Crystal record: SrAu3Sn (P4/nmm)

This crystal was built from SrAu3Ge (P4/nmm) by replacing Ge by Sn.

r2SCAN: meta-GGA DFT (our DFT code), gave the structure
PBEsol: plane-wave DFT (our DFT code), relaxed for itself
SevenNet-0: machine-learned potential, relaxed for itself

Computing times, on virtual CPUs of a shared AMD EPYC server
Method | k-points | One run
r2SCAN (our DFT code) | 6×6×6 | 85 s on 1 CPU
r2SCAN (VASP) | 6×6×6 | not given
PBEsol (our DFT code) | 6×6×6 | 58 s on 1 CPU
r2SCAN+rVV10+SOC (our DFT code) | 6×6×6 | 1.9 min on 4 CPUs
HSE06 (our DFT code) | 6×6×6 | 67 s on 12 CPUs
SevenNet-0 | n/a | under 1 s on 1 CPU
One run is the wall time to compute the 10-atom cell from scratch, at fixed geometry with those k-points, plus any analysis of its bands, orbitals and charges, which differs between methods.

A machine-learned potential finds that this structure, once disturbed, distorts and gains at least 7 meV per atom. The density of states is a broadened average over interpolated bands, and can be 20% or more from the value at the Fermi level itself.

The crystal is tetragonal (P4/nmm). Its primitive cell in fractional coordinates:
a, b, c = 6.498, 6.498, 5.754 Å; α, β, γ = 90°, 90°, 90°
Sn 0.5 0 0.751
Sn 0 0.5 0.249
Sr 0 0 0
Sr 0.5 0.5 0
Au 0.5 0 0.2067
Au 0 0.5 0.7933
Au 0.25 0.75 0.5
Au 0.75 0.75 0.5
Au 0.75 0.25 0.5
Au 0.25 0.25 0.5

At 0 K, PBEsol finds a vibration that is very soft or unstable.

Property | r2SCAN | PBEsol | SevenNet-0
Formation energy (eV/atom) | −0.534 | −0.485 | −0.522
Volume per atom (Å³) | 24.29 | 23.54 | 24.91
Bulk modulus (GPa) | n/a | 74 | 61
Density of states at E_F (states/eV per atom) | 0.41 | 0.43 | n/a
Shear modulus (GPa) | n/a | 20 | 12
Debye temperature from elasticity (K) | n/a | 155 | 122
Highest phonon at Γ (cm⁻¹) | n/a | 212 | 188

It has no band gap in r2SCAN. It has none in HSE06 either.